Relaxed structures: La2Pt2Mg

In La2Pt2Mg, a fraction x of the Mg atoms was replaced by Cd. Every composition used one cell of 10 atoms with 2 of these sites, and the atoms and the lattice relaxed.

La2Pt2Mg (C2/m), relaxed in r2SCAN (our DFT code):
{"group": "C2/m", "cell": {"a": 7.544, "b": 8.689, "c": 4.614, "beta": 127.68}, "sites": [["La", "4g", 0, 0.3016, 0], ["Mg", "2c", 0, 0, 0.5], ["Pt", "4i", 0.2399, 0.5, 0.74]]}

La2Pt2Mg (C2/m), relaxed in PBEsol (our DFT code):
{"group": "C2/m", "cell": {"a": 7.45, "b": 8.556, "c": 4.599, "beta": 128.06}, "sites": [["La", "4g", 0, 0.3029, 0], ["Mg", "2c", 0, 0, 0.5], ["Pt", "4i", 0.2406, 0.5, 0.7409]]}

La2Pt2Mg (C2/m), relaxed in SG4 (VASP):
{"group": "C2/m", "cell": {"a": 7.437, "b": 8.552, "c": 4.601, "beta": 128.17}, "sites": [["La", "4g", 0, 0.303, 0], ["Mg", "2c", 0, 0, 0.5], ["Pt", "4i", 0.2407, 0.5, 0.741]]}

La2Pt2Mg (C2/m), relaxed in r2SCAN+SOC (our DFT code):
{"group": "C2/m", "cell": {"a": 7.519, "b": 8.705, "c": 4.613, "beta": 127.83}, "sites": [["La", "4g", 0, 0.3024, 0], ["Mg", "2c", 0, 0, 0.5], ["Pt", "4i", 0.2408, 0.5, 0.7407]]}

La2Pt2Mg (C2/m), relaxed in HSE06 (our DFT code):
{"group": "C2/m", "cell": {"a": 7.529, "b": 8.658, "c": 4.657, "beta": 128.21}, "sites": [["La", "4g", 0, 0.3025, 0], ["Mg", "2c", 0, 0, 0.5], ["Pt", "4i", 0.2418, 0.5, 0.742]]}

La4Pt4MgCd (C2/m), relaxed in PBEsol (our DFT code):
{"group": "C2/m", "cell": {"a": 7.484, "b": 8.48, "c": 7.478, "beta": 102.96}, "sites": [["Cd", "2d", 0, 0.5, 0.5], ["La", "8j", 0.2496, 0.1973, 0.7467], ["Mg", "2a", 0, 0, 0], ["Pt", "4i", 0.1123, 0, 0.3733], ["Pt", "4i", 0.1257, 0.5, 0.8887]]}

La4Pt4MgCd (C2/m), relaxed in SG4 (VASP):
{"group": "C2/m", "cell": {"a": 7.474, "b": 8.478, "c": 7.466, "beta": 102.76}, "sites": [["Cd", "2d", 0, 0.5, 0.5], ["La", "8j", 0.2495, 0.1972, 0.747], ["Mg", "2a", 0, 0, 0], ["Pt", "4i", 0.1125, 0, 0.3736], ["Pt", "4i", 0.1258, 0.5, 0.8887]]}

La4Pt4MgCd (C2/m), relaxed in r2SCAN+SOC (our DFT code):
{"group": "C2/m", "cell": {"a": 7.558, "b": 8.617, "c": 7.554, "beta": 103.4}, "sites": [["Cd", "2d", 0, 0.5, 0.5], ["La", "8j", 0.2496, 0.198, 0.747], ["Mg", "2a", 0, 0, 0], ["Pt", "4i", 0.1109, 0, 0.3724], ["Pt", "4i", 0.1263, 0.5, 0.8899]]}

La4Pt4MgCd (C2/m), relaxed in HSE06 (our DFT code):
{"group": "C2/m", "cell": {"a": 7.565, "b": 8.589, "c": 7.56, "beta": 102.68}, "sites": [["Cd", "2d", 0, 0.5, 0.5], ["La", "8j", 0.2495, 0.198, 0.748], ["Mg", "2a", 0, 0, 0], ["Pt", "4i", 0.1122, 0, 0.3732], ["Pt", "4i", 0.1266, 0.5, 0.8886]]}

La2Pt2Cd (C2/m), relaxed in r2SCAN (our DFT code):
{"group": "C2/m", "cell": {"a": 7.649, "b": 8.476, "c": 4.729, "beta": 128.17}, "sites": [["Cd", "2c", 0, 0, 0.5], ["La", "4g", 0, 0.3002, 0], ["Pt", "4i", 0.2308, 0.5, 0.7312]]}

La2Pt2Cd (C2/m), relaxed in PBEsol (our DFT code):
{"group": "C2/m", "cell": {"a": 7.531, "b": 8.387, "c": 4.7, "beta": 128.6}, "sites": [["Cd", "2c", 0, 0, 0.5], ["La", "4g", 0, 0.3023, 0], ["Pt", "4i", 0.2338, 0.5, 0.7337]]}

La2Pt2Cd (C2/m), relaxed in SG4 (VASP):
{"group": "C2/m", "cell": {"a": 7.522, "b": 8.385, "c": 4.704, "beta": 128.71}, "sites": [["Cd", "2c", 0, 0, 0.5], ["La", "4g", 0, 0.3024, 0], ["Pt", "4i", 0.2338, 0.5, 0.7337]]}
